Monoclinic ScAlGaN3 from first principles

This crystal was built from ScInGaN3 (Imm2; itself made from ScN by substitution) by rearranging the Sc and Ga atoms into a pattern of space group C2/c, then replacing In by Al.

How was it computed?
We optimised the atoms and lattice with plane-wave PBE, keeping the symmetry. We then ran the hybrid HSEsol on the result. For comparison we relaxed it with the machine-learned potential PET-MAD-S 1.6.

Computing times, on virtual CPUs of a shared Intel Xeon (Granite Rapids) server
Method | k-points | One run
PBE | 6×6×5 | 68 s on 1 CPU
r2SCAN | 6×6×5 | 56 s on 1 CPU
HSEsol | 3×3×3 | 90 s on 1 CPU
PET-MAD-S 1.6 | n/a | under 1 s on 1 CPU
One run is the wall time to compute the 12-atom cell from scratch, at fixed geometry with those k-points, plus any analysis of its bands, orbitals and charges, which differs between methods.

The HSEsol k-mesh misses a band edge, which was reached by a step of 0.52 eV along the PBE bands.

Where are the atoms?
The crystal is monoclinic (C2/c). Its primitive cell in POSCAR format:
ScAlGaN3
1.0
-1.5233 -2.1053 -4.6294
1.5233 2.1053 -4.6294
3.0804 -4.2343 0
N Sc Ga Al
6 2 2 2
Direct
0.7303 0.25 0.7452
0.25 0.7303 0.2548
0.4394 0.9197 0.7548
0.9197 0.4394 0.2452
0.0848 0.5848 0.75
0.5848 0.0848 0.25
0.1692 0.1692 0.5
0.0005 0.0005 0
0.6725 0.6725 0
0.4971 0.4971 0.5
0.3383 0.3383 0
0.8313 0.8313 0.5

Sc has 6 N at 2.17 to 2.27 Å; Al has 6 N at 2.07 to 2.13 Å; Ga has 6 N at 2.05 to 2.27 Å.

What does the calculation predict?
Property | PBE | HSEsol | PET-MAD-S 1.6
Band gap (eV) | 2.00 | 3.26 | n/a
Formation energy (eV/atom) | −0.949 | n/a | −1.245
Volume per atom (Å³) | 9.98 | n/a | 9.68
Mean static permittivity | 61.2 | n/a | n/a
Bulk modulus (GPa) | 209 | n/a | 229

In PBE the gap is indirect; the valence edge is mainly N p; the conduction edge is mainly Sc d.

What is known of its stability?
At 0 K, PBE finds no imaginary vibration at the zone centre.